Relaxed structures: SnZnS2

In SnZnS2, one S atom in 16 (next to 3 Zn) was replaced by N or As. All runs used one cell of 32 atoms, in which the atoms and the lattice relaxed.

N substituting for S (next to 3 Zn) in SnZnS2 (R-3m), 1 in 16, relaxed in rev-vdW-DF2 (VASP):
{"group": "R3m", "cell": {"a": 7.624, "c": 44.413}, "sites": [["N", "3a", 0, 0, 0.607], ["S", "3a", 0, 0, 0.0494], ["S", "3a", 0, 0, 0.4525], ["S", "3a", 0, 0, 0.8823], ["S", "9b", 0.1671, 0.3341, 0.3865], ["S", "9b", 0.1672, 0.3345, 0.783], ["S", "9b", 0.168, 0.336, 0.2077], ["S", "9b", 0.1712, 0.3423, 0.949], ["Sn", "3a", 0, 0, 0.1481], ["Sn", "3a", 0, 0, 0.3543], ["Sn", "9b", 0.0102, 0.5051, 0.3531], ["Sn", "9b", 0.1695, 0.339, 0.4829], ["Zn", "3a", 0, 0, 0.561], ["Zn", "3a", 0, 0, 0.9382], ["Zn", "9b", 0.1748, 0.3497, 0.8923], ["Zn", "9b", 0.1899, 0.3799, 0.2811]]}

As substituting for S (next to 3 Zn) in SnZnS2 (R-3m), 1 in 16, relaxed in rev-vdW-DF2 (VASP):
{"group": "R3m", "cell": {"a": 7.779, "c": 44.223}, "sites": [["As", "3a", 0, 0, 0.628], ["S", "3a", 0, 0, 0.0528], ["S", "3a", 0, 0, 0.4491], ["S", "3a", 0, 0, 0.8805], ["S", "9b", 0.167, 0.3339, 0.9503], ["S", "9b", 0.167, 0.334, 0.3833], ["S", "9b", 0.1673, 0.3346, 0.7823], ["S", "9b", 0.1699, 0.3398, 0.2127], ["Sn", "3a", 0, 0, 0.1472], ["Sn", "3a", 0, 0, 0.3517], ["Sn", "9b", 0.1667, 0.3334, 0.4805], ["Sn", "9b", 0.1693, 0.3386, 0.6861], ["Zn", "3a", 0, 0, 0.5664], ["Zn", "3a", 0, 0, 0.9382], ["Zn", "9b", 0.17, 0.3399, 0.8929], ["Zn", "9b", 0.1709, 0.3418, 0.2741]]}
